Computed properties of Sn3GeP2I2 (Pm)

This crystal was derived from Ge2AsI (Pmn21; itself made from SnS by substitution) by replacing 75% of the Ge by Sn in an ordered pattern, then replacing As by P.

The geometry is from rVV10 (420 eV cutoff) under symmetry constraints. Single-point runs followed with r2SCAN.

Computing times, on virtual CPUs of a shared Intel Xeon (Granite Rapids) server
Method | k-points | One run
rVV10 | 9×3×7 | 4 min on 1 CPU
r2SCAN | 9×3×7 | 3.5 min on 1 CPU
One run is the wall time to compute the 8-atom cell from scratch, at fixed geometry with those k-points, plus any analysis of its bands, orbitals and charges, which differs between methods.

Spin-orbit coupling is left out of the properties listed below, though the crystal holds I. The formation energy's elemental references include the I2 molecule and orthorhombic P. In r2SCAN, the conduction edge lies off the points of symmetry and was only roughly located, which at times puts the electron mass 10% or more off. In r2SCAN, the valence edge lies off the points of symmetry and was only roughly located, which at times puts the hole mass 10% or more off. The geometry comes from the rVV10 functional, which tends to make lattice constants too large, by up to about 3%.

The crystal is monoclinic (Pm). Its primitive cell in extended XYZ format, in Å:
8
Lattice="4.1153 0 0 0 12.1766 0.0134 0 0.0055 4.8359" pbc="T T T"
Sn 0 2.797 1.711
Sn 2.058 4.838 3.266
Sn 2.058 9.31 4.091
Ge 0 7.345 0.826
P 0 5.012 0.093
P 2.058 7.28 2.303
I 2.058 1.309 4.76
I 0 10.838 2.348

Ge has 3 P at 2.45 to 2.53 Å.

Property | rVV10 | r2SCAN
Band gap (eV) | 0.73 | 0.89
Formation energy (eV/atom) | −0.336 | n/a
Volume per atom (Å³) | 30.29 | n/a
Harmonic-mean electron mass (m_e) | n/a | 0.378
Harmonic-mean hole mass (m_e) | 0.93 | 0.70

In rVV10 the gap is indirect; the valence edge is mainly P p, Sn s and I p.